Relaxed structures: In3Ga4As3Sb4

A uniaxial stress strained In3Ga4As3Sb4 along [0001]. Positive strain is tensile. Indices refer to the conventional cell of the ordered crystal (R3m). The atoms and the rest of the lattice relaxed, so that the only stress is the imposed one.

In3Ga4As3Sb4 (R3m), -1.5% uniaxial strain along [0001], relaxed in PBE:
{"group": "R3m", "cell": {"a": 4.401, "c": 74.193}, "sites": [["As", "3a", 0, 0, 0.0331], ["As", "3a", 0, 0, 0.6095], ["As", "3a", 0, 0, 0.7471], ["Ga", "3a", 0, 0, 0.1421], ["Ga", "3a", 0, 0, 0.2854], ["Ga", "3a", 0, 0, 0.5762], ["Ga", "3a", 0, 0, 0.9997], ["In", "3a", 0, 0, 0.4253], ["In", "3a", 0, 0, 0.7112], ["In", "3a", 0, 0, 0.8597], ["Sb", "3a", 0, 0, 0.1779], ["Sb", "3a", 0, 0, 0.3215], ["Sb", "3a", 0, 0, 0.4637], ["Sb", "3a", 0, 0, 0.8977]]}

In3Ga4As3Sb4 (R3m), +1.5% uniaxial strain along [0001], relaxed in PBE:
{"group": "Cm", "cell": {"a": 7.577, "b": 4.374, "c": 25.609, "beta": 95.67}, "sites": [["As", "2a", 0.2532, 0, 0.7596], ["As", "2a", 0.3907, 0, 0.1722], ["As", "2a", 0.4673, 0.5, 0.9017], ["Ga", "2a", 0, 0, 0.0002], ["Ga", "2a", 0.2143, 0.5, 0.1432], ["Ga", "2a", 0.3577, 0.5, 0.573], ["Ga", "2a", 0.4236, 0, 0.2707], ["In", "2a", 0.0745, 0.5, 0.7235], ["In", "2a", 0.1399, 0, 0.42], ["In", "2a", 0.2886, 0, 0.8658], ["Sb", "2a", 0.0365, 0.5, 0.6094], ["Sb", "2a", 0.1026, 0, 0.3074], ["Sb", "2a", 0.1788, 0.5, 0.0363], ["Sb", "2a", 0.3222, 0.5, 0.4669]]}

In3Ga4As3Sb4 (R3m), +3% uniaxial strain along [0001], relaxed in PBE:
{"group": "Cm", "cell": {"a": 7.556, "b": 4.363, "c": 25.983, "beta": 95.56}, "sites": [["As", "2a", 0.0326, 0, 0.0979], ["As", "2a", 0.1092, 0.5, 0.8275], ["As", "2a", 0.2466, 0.5, 0.24], ["Ga", "2a", 0, 0, 0.0001], ["Ga", "2a", 0.0766, 0.5, 0.7297], ["Ga", "2a", 0.1424, 0, 0.4273], ["Ga", "2a", 0.2857, 0, 0.8571], ["In", "2a", 0.2115, 0.5, 0.1344], ["In", "2a", 0.3601, 0.5, 0.5805], ["In", "2a", 0.4255, 0, 0.2767], ["Sb", "2a", 0.1776, 0, 0.5329], ["Sb", "2a", 0.3211, 0, 0.9634], ["Sb", "2a", 0.3975, 0.5, 0.6925], ["Sb", "2a", 0.4634, 0, 0.3904]]}

In3Ga4As3Sb4 (R3m), +3% uniaxial strain along [0001], other dimensions held, relaxed in PBE:
{"group": "Cm", "cell": {"a": 7.599, "b": 4.388, "c": 25.984, "beta": 95.59}, "sites": [["As", "2a", 0.0327, 0, 0.098], ["As", "2a", 0.1092, 0.5, 0.8275], ["As", "2a", 0.2467, 0.5, 0.2401], ["Ga", "2a", 0, 0, 0], ["Ga", "2a", 0.0765, 0.5, 0.7295], ["Ga", "2a", 0.1424, 0, 0.4272], ["Ga", "2a", 0.2857, 0, 0.857], ["In", "2a", 0.2114, 0.5, 0.1343], ["In", "2a", 0.3601, 0.5, 0.5802], ["In", "2a", 0.4255, 0, 0.2766], ["Sb", "2a", 0.1777, 0, 0.5331], ["Sb", "2a", 0.3212, 0, 0.9636], ["Sb", "2a", 0.3975, 0.5, 0.6925], ["Sb", "2a", 0.4635, 0, 0.3905]]}
